Crystal record: Pd3Nb2S8 (P-3m1)

This crystal was derived from Pd3V2S8 (P-3m1) by replacing V by Nb.

r2SCAN+D3(BJ): meta-GGA DFT (our DFT code), gave the structure
HSE06+D3(BJ): hybrid DFT (our DFT code), relaxed for itself
rVV10: plane-wave DFT (our DFT code), relaxed for itself

Computing times, on virtual CPUs of a shared AMD EPYC server
Method | k-points | One run
r2SCAN+D3(BJ) (our DFT code) | 5×5×5 | 78 s on 1 CPU
r2SCAN+D3(BJ) (VASP) | 5×5×5 | not given
rVV10 (our DFT code) | 5×5×5 | 41 s on 1 CPU
r2SCAN+SOC (our DFT code) | 5×5×5 | 93 s on 2 CPUs
HSE06+D3(BJ) (our DFT code) | 3×3×3 | 45 s on 2 CPUs
One run is the wall time to compute the 13-atom cell from scratch, at fixed geometry with those k-points, plus any analysis of its bands, orbitals and charges, which differs between methods. Semilocal runs correct the energies, forces and stresses of HSE06+D3(BJ) (our DFT code) for a coarse k-mesh, and a single run's time leaves them out.

The formation energy's elemental references include the S8 molecule. HSE06+D3(BJ) (our DFT code): In tests on layered crystals, this functional made a layer's own lattice about 1% too small, and put the layers about 3% too close. The HSE06+D3(BJ) k-mesh is coarse, which can put its gap about 0.05 eV off.

Property | r2SCAN+D3(BJ) | HSE06+D3(BJ) | rVV10
Band gap (eV) | 1.20 | 2.00 | 0.91
Formation energy (eV/atom) | −0.743 | −0.726 | −0.687
Volume per atom (Å³) | 23.86 | 22.70 | 24.73
Harmonic-mean electron mass (m_e) | 1.412 | 1.448 | 1.527
Highest TO phonon at Γ (cm⁻¹) | n/a | n/a | 477

In r2SCAN+D3(BJ) the gap is indirect; the valence edge is mainly S p and Pd d; the conduction edge is mainly S p and Pd d.

At 0 K, rVV10 finds no imaginary vibration at the zone centre.

data_Pd3Nb2S8
_symmetry_space_group_name_H-M 'P-3m1'
_symmetry_Int_Tables_number 164
_cell_length_a 7.206
_cell_length_b 7.206
_cell_length_c 6.898
_cell_angle_alpha 90
_cell_angle_beta 90
_cell_angle_gamma 120
loop_
_atom_site_label
_atom_site_fract_x
_atom_site_fract_y
_atom_site_fract_z
S1 0.6667 0.3333 0.3676
S2 0.1668 0.3337 0.1683
Nb1 0.3333 0.6667 0.3146
Pd1 0 0.5 0

Nb has 4 S at 2.19 to 2.31 Å; Pd has 4 S at 2.38 Å.